Relaxed structures: Y2ScAlO6

Hydrostatic pressure was applied to Y2ScAlO6. The atoms and the lattice relaxed at each pressure.

Y2ScAlO6 (P-6m2), at 1.5 GPa, relaxed in PBEsol (VASP):
{"group": "P-6m2", "cell": {"a": 3.5, "c": 11.697}, "sites": [["Al", "1b", 0, 0, 0.5], ["O", "1c", "1/3", "2/3", 0], ["O", "1d", "1/3", "2/3", 0.5], ["O", "2g", 0, 0, 0.3472], ["O", "2i", "2/3", "1/3", 0.1756], ["Sc", "1e", "2/3", "1/3", 0], ["Y", "2h", "1/3", "2/3", 0.2629]]}

Y2ScAlO6 (P-6m2), at 1.5 GPa, relaxed in PBE (CP2K):
{"group": "P-6m2", "cell": {"a": 3.537, "c": 11.8}, "sites": [["Al", "1b", 0, 0, 0.5], ["O", "1c", "1/3", "2/3", 0], ["O", "1d", "1/3", "2/3", 0.5], ["O", "2g", 0, 0, 0.3479], ["O", "2i", "2/3", "1/3", 0.1757], ["Sc", "1e", "2/3", "1/3", 0], ["Y", "2h", "1/3", "2/3", 0.2635]]}

Y2ScAlO6 (P-6m2), at 3 GPa, relaxed in PBE (CP2K):
{"group": "P-6m2", "cell": {"a": 3.526, "c": 11.764}, "sites": [["Al", "1b", 0, 0, 0.5], ["O", "1c", "1/3", "2/3", 0], ["O", "1d", "1/3", "2/3", 0.5], ["O", "2g", 0, 0, 0.3477], ["O", "2i", "2/3", "1/3", 0.1757], ["Sc", "1e", "2/3", "1/3", 0], ["Y", "2h", "1/3", "2/3", 0.2633]]}

Y2ScAlO6 (P-6m2), at 6 GPa, relaxed in PBE (GPAW):
{"group": "P-6m2", "cell": {"a": 3.497, "c": 11.732}, "sites": [["Al", "1b", 0, 0, 0.5], ["O", "1c", "1/3", "2/3", 0], ["O", "1d", "1/3", "2/3", 0.5], ["O", "2g", 0, 0, 0.3468], ["O", "2i", "2/3", "1/3", 0.1751], ["Sc", "1e", "2/3", "1/3", 0], ["Y", "2h", "1/3", "2/3", 0.2624]]}
